Trigonal Au6AsPS6 from first principles

This crystal was derived from Ag3AsS3 (R3c) by replacing Ag by Au, then replacing 50% of the As by P in an ordered pattern.

Method
The geometry is from PBEsol (VASP, 450 eV cutoff) under symmetry constraints. Single-point runs followed with the hybrid PBE0@PBE (GPAW). Values from the machine-learned potential PET-MAD-S 1.6 follow a separate relaxation.

Computing times, on virtual CPUs of a shared server
Method | k-points | One run
PBEsol (VASP) | 4×4×4 | not given
r2SCAN (GPAW) | 4×4×4 | 12 min on 6 CPUs
PBE0@PBE (GPAW) | 2×2×2 | 1.7 min on 2 CPUs
PET-MAD-S 1.6 | n/a | under 1 s on 1 CPU
One run is the wall time to compute the 14-atom cell from scratch, at fixed geometry with those k-points, plus any analysis of its bands, orbitals and charges, which differs between methods.

The PBE0@PBE k-mesh misses a band edge, which was reached by a step of 0.55 eV along the PBEsol bands. The formation energy's elemental references include orthorhombic P and the S8 molecule.

Properties
Property | Method and value
Band gap (eV) | PBEsol gives 1.37, PBE0@PBE gives 2.91
Formation energy (eV/atom) | PBEsol gives −0.055, PET-MAD-S 1.6 gives −0.098
Volume per atom (Å³) | PBEsol gives 20.51, PET-MAD-S 1.6 gives 22.05
Mean static permittivity | PBEsol gives 12.2
Bulk modulus (GPa) | PBEsol gives 35, PET-MAD-S 1.6 gives 29

In PBEsol the gap is indirect.

Stability
At 0 K, PBEsol finds no imaginary vibration at the zone centre.

Structure
The crystal is trigonal (R3). Its primitive cell in extended XYZ format, in Å:
14
Lattice="5.2652 3.0398 2.99 -5.2652 3.0398 2.99 0 -6.0797 2.99" pbc="T T T"
S 1.678 -0.843 4.41
S -1.569 -1.032 4.41
S 3.54 2.088 2.884
S -0.109 1.874 4.41
S -3.578 2.022 2.884
S 0.038 -4.109 2.884
P 0 0 3.281
As 0 0 7.605
Au -0.706 -2.638 5.826
Au 2.656 3.614 4.372
Au -1.931 1.93 5.826
Au 1.802 -4.107 4.372
Au 2.637 0.707 5.826
Au -4.458 0.493 4.372